Computed properties of PdMnSbBi (P3m1)

The starting structure is that of MnBi (P6_3/mmc), with half of the Bi replaced by Sb and half of the Mn replaced by Pd in one ordered arrangement.

How was it computed?
We optimised the atoms and lattice with plane-wave PBEsol in VASP, keeping the symmetry. For comparison we relaxed it with the machine-learned potential PET-OMat-S.

Computing times, on virtual CPUs of a shared server
Method | k-points | One run
PBEsol (VASP) | 11×11×4 | 2.4 min on 8 CPUs
PET-OMat-S | n/a | under 1 s on 1 CPU
One run is the wall time to compute the 8-atom cell from scratch, at fixed geometry with those k-points, plus any analysis of its bands, orbitals and charges, which differs between methods.

The density of states is a broadened average over interpolated bands, and can be 20% or more from the value at the Fermi level itself. The formation energy's elemental references include antiferromagnetic fcc Mn. Bulk PdMnSbBi was computed with one antiparallel order, which can lower its symmetry. At its relaxed geometry under PBEsol, the parallel order ends about 40 meV per magnetic atom higher, and no other order was tried.

Where are the atoms?
The crystal is trigonal, P3m1 (No. 156), with a = 4.179 Å, c = 5.542 Å. Its sites are Mn 1a (0, 0, 0.991); Pd 1a (0, 0, 0.507); Sb 1b (1/3, 2/3, 0.753); Bi 1c (2/3, 1/3, 0.249).

What does the calculation predict?
Formation energy (eV/atom): PBEsol gives −0.104, PET-OMat-S gives −0.121
Volume per atom (Å³): PBEsol gives 20.96, PET-OMat-S gives 22.14
Bulk modulus (GPa): PET-OMat-S gives 68
Density of states within 0.4 eV of E_F (states/eV per atom): PBEsol gives 0.63

It has no band gap in PBEsol, and the states at the Fermi level are mainly Mn d and Pd d.

What is known of its stability?
At 0 K, PET-OMat-S finds no imaginary vibration in a supercell of 32 atoms.